Relaxed structures: Sc5Al2N7

In Sc5Al2N7, every Al atom was replaced by B, Ga, Y or In. Each began in the structure of Sc5Al2N7, and the atoms and the lattice relaxed within its symmetry.

Sc5Ga2N7 (C2/m), relaxed in PBEsol (VASP):
{"group": "C2/m", "cell": {"a": 10.286, "b": 3.12, "c": 9.443, "beta": 96.67}, "sites": [["Ga", "4i", 0.0725, 0.5, 0.284], ["N", "2d", 0, 0.5, 0.5], ["N", "4i", 0.0664, 0, 0.7828], ["N", "4i", 0.1439, 0.5, 0.0705], ["N", "4i", 0.211, 0, 0.3552], ["Sc", "2a", 0, 0, 0], ["Sc", "4i", 0.1414, 0, 0.5699], ["Sc", "4i", 0.213, 0.5, 0.8553]]}

Sc5Y2N7 (C2/m), relaxed in PBEsol (VASP):
{"group": "C2/m", "cell": {"a": 10.763, "b": 3.242, "c": 9.761, "beta": 95.79}, "sites": [["N", "2d", 0, 0.5, 0.5], ["N", "4i", 0.0783, 0, 0.7912], ["N", "4i", 0.1432, 0.5, 0.0651], ["N", "4i", 0.2218, 0, 0.3605], ["Sc", "2a", 0, 0, 0], ["Sc", "4i", 0.144, 0, 0.5727], ["Sc", "4i", 0.213, 0.5, 0.861], ["Y", "4i", 0.0723, 0.5, 0.2847]]}

Sc5In2N7 (C2/m), relaxed in PBEsol (VASP):
{"group": "C2/m", "cell": {"a": 10.581, "b": 3.213, "c": 9.605, "beta": 95.97}, "sites": [["In", "4i", 0.0722, 0.5, 0.284], ["N", "2d", 0, 0.5, 0.5], ["N", "4i", 0.0787, 0, 0.7897], ["N", "4i", 0.143, 0.5, 0.0651], ["N", "4i", 0.2219, 0, 0.3605], ["Sc", "2a", 0, 0, 0], ["Sc", "4i", 0.1427, 0, 0.5716], ["Sc", "4i", 0.2137, 0.5, 0.8578]]}

Sc5Ga2N7 (C2/m), held on the lattice of Sc5Al2N7, relaxed in PBEsol (VASP):
{"group": "C2/m", "cell": {"a": 10.217, "b": 3.081, "c": 9.345, "beta": 96.41}, "sites": [["Ga", "4i", 0.0725, 0.5, 0.2842], ["N", "2d", 0, 0.5, 0.5], ["N", "4i", 0.0663, 0, 0.7827], ["N", "4i", 0.1439, 0.5, 0.0709], ["N", "4i", 0.2108, 0, 0.3552], ["Sc", "2a", 0, 0, 0], ["Sc", "4i", 0.1415, 0, 0.57], ["Sc", "4i", 0.213, 0.5, 0.8553]]}
